Sm3MnAu5 (R-3)

The starting structure is that of Y3MnAu5 (R-3), with Y replaced by Sm.

VASP relaxed the atoms and the lattice in PBE, with PBE PAW potentials (Mn_pv, Sm_3, Au), a 520 eV cutoff, Gaussian smearing of 0.1 eV and 4×4×4 k-points along the computed cell's own vectors. The spins are collinear and spin–orbit coupling is left out, so no moment has an orbital part. An atom's moment is the part within a sphere round it, so the atoms' moments needn't add up to the cell's. In a test, such moments on V to Ni lay typically 0.2 to 0.4 μB from measured ordered moments. In a test, a search of spin orders like the one below ended with antiparallel spins for three in four known antiferromagnets, and with parallel ones for seven in eight ferromagnets.

Computing times, on virtual CPUs of a shared Intel Xeon server
Method | k-points | Work | Runs | Total CPU time
PBE (VASP) | 4×4×4 | 1 cell of 18 atoms, relaxed | 4 | 2.3 h
A total includes any relaxation, mostly from another method's geometry, and further runs for band edges, spin states, other properties or references, whose cells and meshes can differ.

The 4f electrons of Sm are frozen in the core, as in Sm³⁺, so no computed moment includes theirs. By Hund's rules the free ion has 0.71 μB, from spin and orbit together, and a crystal's field can lower that. The PBE formation energy is against the pure elements, each relaxed by the same method, and has no fitted corrections. In a test on known compounds, such values lay typically 0.05 eV per atom from measured enthalpies, and over 0.18 in one case of ten. It doesn't show whether the crystal is stable against other compounds.

The crystal is trigonal (R-3). Its 18-atom cell in POSCAR format:
Sm3MnAu5
1.0
4.3356 2.5032 6.1802
-4.3356 2.5032 6.1802
0 -5.0063 6.1802
Mn Sm Au
2 6 10
Direct
0.6521 0.6521 0.6521
0.3479 0.3479 0.3479
0.8896 0.1904 0.6232
0.6232 0.8896 0.1904
0.1904 0.6232 0.8896
0.1104 0.8096 0.3768
0.3768 0.1104 0.8096
0.8096 0.3768 0.1104
0 0 0
0.5 0.5 0.5
0.7977 0.7977 0.7977
0.2023 0.2023 0.2023
0.9418 0.5501 0.321
0.321 0.9418 0.5501
0.5501 0.321 0.9418
0.0582 0.4499 0.679
0.679 0.0582 0.4499
0.4499 0.679 0.0582

Spin moments in μB, without the 4f electrons of Sm, in the same order of atoms:
PBE: 3.99 3.99 −0.02 −0.02 −0.02 −0.02 −0.02 −0.02 0.00 0.03 0.02 0.02 0.02 0.02 0.02 0.02 0.02 0.02

Property | Method and value
Net spin moment of the 18-atom cell, without the 4f electrons of Sm | PBE gives 8.43 μB
Formation energy | PBE gives −0.680 eV/atom
Volume | PBE gives 22.36 Å³ per atom

In PBE the state given has parallel spins, and no gap or one of under 0.1 eV. Its spins started with sizes of 4 μB on Mn. The crystal was first relaxed from a start with parallel spins, and one other pattern of signs was then tried at that geometry. The first state is the one given. The other had antiparallel spins that cancel, and lay 18 meV per atom of Mn above it. An order that wasn't tried may lie lower. The relaxation kept the symmetry of the atoms and their starting spins. Any distortions of under 0.02 Å were then averaged out.